Relaxed structures: SrIrGaO6

In SrIrGaO6, every Ir atom was replaced by Co or Rh. Each began in the structure of SrIrGaO6, and the atoms and the lattice relaxed within its symmetry.

SrIrGaO6 (P312), relaxed in r2SCAN (VASP):
{"group": "P312", "cell": {"a": 5.166, "c": 5.36}, "sites": [["Ga", "1d", "1/3", "2/3", 0.5], ["Ir", "1f", "2/3", "1/3", 0.5], ["O", "6l", 0.382, 0.0097, 0.6991], ["Sr", "1a", 0, 0, 0]]}

SrIrGaO6 (P312), relaxed in PBEsol (VASP):
{"group": "P312", "cell": {"a": 5.158, "c": 5.333}, "sites": [["Ga", "1d", "1/3", "2/3", 0.5], ["Ir", "1f", "2/3", "1/3", 0.5], ["O", "6l", 0.3793, 0.0108, 0.6993], ["Sr", "1a", 0, 0, 0]]}

SrCoGaO6 (P312), spin-polarized, relaxed in PBEsol (VASP) (doubtful):
{"group": "P312", "cell": {"a": 4.999, "c": 5.289}, "sites": [["Co", "1f", "2/3", "1/3", 0.5], ["Ga", "1d", "1/3", "2/3", 0.5], ["O", "6l", 0.396, 0.0207, 0.7001], ["Sr", "1a", 0, 0, 0]]}

SrRhGaO6 (P312), relaxed in PBEsol (VASP):
{"group": "P312", "cell": {"a": 5.121, "c": 5.347}, "sites": [["Ga", "1d", "1/3", "2/3", 0.5], ["O", "6l", 0.3799, 0.0107, 0.699], ["Rh", "1f", "2/3", "1/3", 0.5], ["Sr", "1a", 0, 0, 0]]}

SrCoGaO6 (P312), held on the lattice of SrIrGaO6, spin-polarized, relaxed in r2SCAN (VASP):
{"group": "P312", "cell": {"a": 5.167, "c": 5.359}, "sites": [["Co", "1f", "2/3", "1/3", 0.5], ["Ga", "1d", "1/3", "2/3", 0.5], ["O", "6l", 0.3937, 0.0229, 0.6934], ["Sr", "1a", 0, 0, 0]]}

SrCoGaO6 (P312), held on the lattice of SrIrGaO6, spin-polarized, relaxed in PBEsol (VASP):
{"group": "P312", "cell": {"a": 5.158, "c": 5.333}, "sites": [["Co", "1f", "2/3", "1/3", 0.5], ["Ga", "1d", "1/3", "2/3", 0.5], ["O", "6l", 0.3973, 0.0235, 0.6955], ["Sr", "1a", 0, 0, 0]]}
